Relaxed structures: KMgAuSe2

In KMgAuSe2, a fraction x of the Mg atoms was replaced by Zn. Every composition used one cell of 10 atoms with 2 of these sites, and the atoms and the lattice relaxed.

KMgAuSe2 (P2/c), relaxed in PBEsol (our DFT code):
{"group": "P2/c", "cell": {"a": 7.321, "b": 5.494, "c": 6.906, "beta": 105.38}, "sites": [["Au", "2b", 0.5, 0.5, 0], ["K", "2e", 0, 0.3072, 0.25], ["Mg", "2f", 0.5, 0.0085, 0.75], ["Se", "4g", 0.2582, 0.1881, 0.9362]]}

KMgAuSe2 (P2/c), relaxed in optB88-vdW (VASP):
{"group": "P2/c", "cell": {"a": 7.256, "b": 5.595, "c": 7.0, "beta": 105.2}, "sites": [["Au", "2b", 0.5, 0.5, 0], ["K", "2e", 0, 0.316, 0.25], ["Mg", "2f", 0.5, 0.0115, 0.75], ["Se", "4g", 0.2564, 0.1831, 0.9392]]}

KMgAuSe2 (P2/c), relaxed in MS1 (VASP):
{"group": "P2/c", "cell": {"a": 7.388, "b": 5.604, "c": 7.072, "beta": 104.58}, "sites": [["Au", "2b", 0.5, 0.5, 0], ["K", "2e", 0, 0.31, 0.25], ["Mg", "2f", 0.5, 0.0109, 0.75], ["Se", "4g", 0.2676, 0.1878, 0.9441]]}

KMgAuSe2 (P2/c), relaxed in HSE06 (VASP):
{"group": "P2/c", "cell": {"a": 7.349, "b": 5.743, "c": 6.96, "beta": 104.92}, "sites": [["Au", "2b", 0.5, 0.5, 0], ["K", "2e", 0, 0.3028, 0.25], ["Mg", "2f", 0.5, 0.0066, 0.75], ["Se", "4g", 0.2683, 0.1894, 0.9404]]}

K2MgZnAu2Se4 (C222), relaxed in PBEsol (our DFT code):
{"group": "C222", "cell": {"a": 6.184, "b": 13.635, "c": 6.172}, "sites": [["Au", "4f", 0.2428, 0, 0.5], ["K", "4k", 0.25, 0.25, 0.2715], ["Mg", "2a", 0, 0, 0], ["Se", "8l", 0.2359, 0.3833, 0.7965], ["Zn", "2b", 0, 0.5, 0]]}

K2MgZnAu2Se4 (C222), relaxed in optB88-vdW (VASP):
{"group": "C222", "cell": {"a": 6.261, "b": 13.695, "c": 6.263}, "sites": [["Au", "4f", 0.2441, 0.5, 0.5], ["K", "4k", 0.25, 0.25, 0.7236], ["Mg", "2b", 0, 0.5, 0], ["Se", "8l", 0.2397, 0.1176, 0.2016], ["Zn", "2a", 0, 0, 0]]}

K2MgZnAu2Se4 (C222), relaxed in MS1 (VASP):
{"group": "C222", "cell": {"a": 6.318, "b": 13.858, "c": 6.27}, "sites": [["Au", "4f", 0.2408, 0, 0.5], ["K", "4k", 0.25, 0.25, 0.2708], ["Mg", "2a", 0, 0, 0], ["Se", "8l", 0.2383, 0.3881, 0.7959], ["Zn", "2b", 0, 0.5, 0]]}

K2MgZnAu2Se4 (C222), relaxed in r2SCAN+D3(BJ) (our DFT code):
{"group": "C222", "cell": {"a": 6.196, "b": 13.675, "c": 6.144}, "sites": [["Au", "4f", 0.2441, 0, 0.5], ["K", "4k", 0.25, 0.25, 0.2747], ["Mg", "2a", 0, 0, 0], ["Se", "8l", 0.2378, 0.3832, 0.7983], ["Zn", "2b", 0, 0.5, 0]]}

K2MgZnAu2Se4 (C222), relaxed in HSE06 (VASP):
{"group": "C222", "cell": {"a": 6.348, "b": 13.869, "c": 6.297}, "sites": [["Au", "4f", 0.245, 0, 0.5], ["K", "4k", 0.25, 0.25, 0.2643], ["Mg", "2a", 0, 0, 0], ["Se", "8l", 0.2396, 0.3882, 0.798], ["Zn", "2b", 0, 0.5, 0]]}

KZnAuSe2 (Cmme), relaxed in PBEsol (our DFT code):
{"group": "Cmme", "cell": {"a": 5.974, "b": 13.155, "c": 6.622}, "sites": [["Au", "4d", 0, 0, 0.5], ["K", "4g", 0, 0.25, 0.7493], ["Se", "8m", 0, 0.11, 0.2043], ["Zn", "4a", 0.25, 0, 0]]}

KZnAuSe2 (Cmme), relaxed in MS1 (VASP):
{"group": "Cmme", "cell": {"a": 6.129, "b": 13.407, "c": 6.659}, "sites": [["Au", "4d", 0, 0, 0.5], ["K", "4g", 0, 0.25, 0.2535], ["Se", "8m", 0, 0.1061, 0.795], ["Zn", "4a", 0.25, 0, 0]]}

KZnAuSe2 (Cmme), relaxed in r2SCAN+D3(BJ) (our DFT code):
{"group": "Cmme", "cell": {"a": 6.027, "b": 13.244, "c": 6.506}, "sites": [["Au", "4d", 0, 0, 0.5], ["K", "4g", 0, 0.25, 0.7419], ["Se", "8m", 0, 0.1116, 0.2021], ["Zn", "4a", 0.25, 0, 0]]}

KZnAuSe2 (Cmme), relaxed in HSE06 (VASP):
{"group": "Cmme", "cell": {"a": 6.216, "b": 13.508, "c": 6.59}, "sites": [["Au", "4d", 0, 0, 0.5], ["K", "4g", 0, 0.25, 0.752], ["Se", "8m", 0, 0.1071, 0.202], ["Zn", "4a", 0.25, 0, 0]]}

KZnAuSe2 (Cmme), relaxed in optB88-vdW (SIESTA):
{"group": "Cmme", "cell": {"a": 6.114, "b": 13.452, "c": 6.471}, "sites": [["Au", "4d", 0, 0, 0.5], ["K", "4g", 0, 0.25, 0.74], ["Se", "8m", 0, 0.1172, 0.2003], ["Zn", "4a", 0.25, 0, 0]]}
